Relaxed structures: Pt3SSe3Te2

Biaxial strain was applied to Pt3SSe3Te2 in the (001) plane. Positive strain is tensile. Indices refer to the conventional cell of the ordered crystal (Cm). The atoms and the rest of the lattice relaxed, so that the only stress is the imposed one.

Pt3SSe3Te2 (started in Cm), relaxed in rev-vdW-DF2 (CP2K):
9
Lattice="0.73 -3.7872 0.0012 0.0632 0.0141 5.274 -10.1798 0.0033 -0.0227" pbc="T T T"
Pt -2.824 -2.507 -0.001
Pt -0.092 -0.018 0.096
Se -7.289 -3.368 1.245
Se -4.327 -0.833 1.22
Se -0.751 -2.109 1.463
Te -4.958 -2.917 3.755
Te -8.753 -1.685 3.841
S -2.08 -0.399 4.174
Pt -6.472 -1.245 5.219

Pt3SSe3Te2 (Cm), -1% biaxial strain in the (001) plane, relaxed in PBEsol (our DFT code):
9
Lattice="0.7166 -3.7191 0.0002 0.0569 0.014 5.067 -10.0027 0.0013 -0.0098" pbc="T T T"
Pt -2.78 -2.464 -0.003
Pt -0.086 -0.017 0.088
Se -7.164 -3.309 1.238
Se -4.251 -0.819 1.205
Se -0.734 -2.07 1.438
Te -4.883 -2.867 3.587
Te -8.6 -1.654 3.676
S -2.055 -0.393 3.98
Pt -6.363 -1.223 5.02

Pt3SSe3Te2 (Cm), -1% biaxial strain in the (001) plane, relaxed in rev-vdW-DF2 (CP2K):
9
Lattice="0.7224 -3.7482 0.0013 0.066 0.0143 5.3769 -10.082 0.0016 -0.0276" pbc="T T T"
Pt -2.798 -2.483 -0.001
Pt -0.09 -0.017 0.102
Se -4.29 -0.826 1.233
Se -7.214 -3.333 1.258
Se -0.748 -2.087 1.489
Te -4.902 -2.887 3.827
Te -8.67 -1.669 3.918
S -2.055 -0.395 4.264
Pt -6.406 -1.232 5.312

Pt3SSe3Te2 (Cm), +1% biaxial strain in the (001) plane, relaxed in PBEsol (our DFT code):
9
Lattice="0.731 -3.7942 0 0.0535 0.0136 4.9144 -10.2048 0.0013 -0.0022" pbc="T T T"
Pt -2.836 -2.513 0
Pt -0.088 -0.017 0.077
Se -7.317 -3.377 1.206
Se -4.332 -0.834 1.176
Se -0.742 -2.111 1.387
Te -4.993 -2.927 3.493
Te -8.773 -1.687 3.57
S -2.101 -0.401 3.86
Pt -6.499 -1.249 4.881

Pt3SSe3Te2 (Cm), +1% biaxial strain in the (001) plane, relaxed in rev-vdW-DF2 (CP2K):
9
Lattice="0.737 -3.8239 0.001 0.0597 0.0135 5.1825 -10.2857 0.0017 -0.0145" pbc="T T T"
Pt -2.852 -2.532 0
Pt -0.094 -0.018 0.09
Se -7.37 -3.402 1.234
Se -4.368 -0.841 1.208
Se -0.757 -2.129 1.438
Te -5.019 -2.948 3.695
Te -8.846 -1.702 3.777
S -2.106 -0.404 4.096
Pt -6.545 -1.259 5.138

Pt3SSe3Te2 (Cm), +2% biaxial strain in the (001) plane, relaxed in PBEsol (our DFT code):
9
Lattice="0.7383 -3.8318 0 0.0515 0.0132 4.8457 -10.3058 0.0013 0.003" pbc="T T T"
Pt -2.864 -2.538 0.002
Pt -0.089 -0.017 0.073
Se -7.392 -3.411 1.19
Se -4.373 -0.842 1.162
Se -0.746 -2.131 1.363
Te -5.047 -2.956 3.453
Te -8.862 -1.705 3.525
S -2.124 -0.406 3.808
Pt -6.568 -1.262 4.818

Pt3SSe3Te2 (Cm), +2% biaxial strain in the (001) plane, relaxed in rev-vdW-DF2 (CP2K):
9
Lattice="0.7443 -3.8618 0.0009 0.0576 0.0133 5.1046 -10.3875 0.0017 -0.0091" pbc="T T T"
Pt -2.88 -2.557 0.001
Pt -0.095 -0.018 0.085
Se -7.447 -3.437 1.221
Se -4.408 -0.849 1.195
Se -0.761 -2.149 1.414
Te -5.075 -2.978 3.645
Te -8.934 -1.719 3.723
S -2.13 -0.408 4.032
Pt -6.614 -1.272 5.068

Pt3SSe3Te2 (Cm), +2% biaxial strain in the (001) plane, other dimensions held, relaxed in PBEsol (our DFT code):
9
Lattice="0.7383 -3.8318 0.0004 0.0549 0.0135 4.9848 -10.3058 0.0013 -0.0041" pbc="T T T"
Pt -2.866 -2.539 0.011
Pt -0.084 -0.016 0.073
Se -7.388 -3.41 1.186
Se -4.386 -0.844 1.165
Se -0.739 -2.129 1.373
Te -5.038 -2.955 3.575
Te -8.863 -1.705 3.64
S -2.12 -0.406 3.959
Pt -6.566 -1.263 4.941

Pt3SSe3Te2 (Cm), +2% biaxial strain in the (001) plane, other dimensions held, relaxed in rev-vdW-DF2 (CP2K):
9
Lattice="0.7443 -3.8618 0.0012 0.0637 0.0142 5.2736 -10.3875 0.0017 -0.0216" pbc="T T T"
Pt -2.883 -2.558 0.01
Pt -0.091 -0.018 0.086
Se -7.442 -3.436 1.211
Se -4.421 -0.851 1.197
Se -0.754 -2.148 1.427
Te -5.061 -2.976 3.793
Te -8.934 -1.719 3.863
S -2.122 -0.407 4.212
Pt -6.61 -1.271 5.215
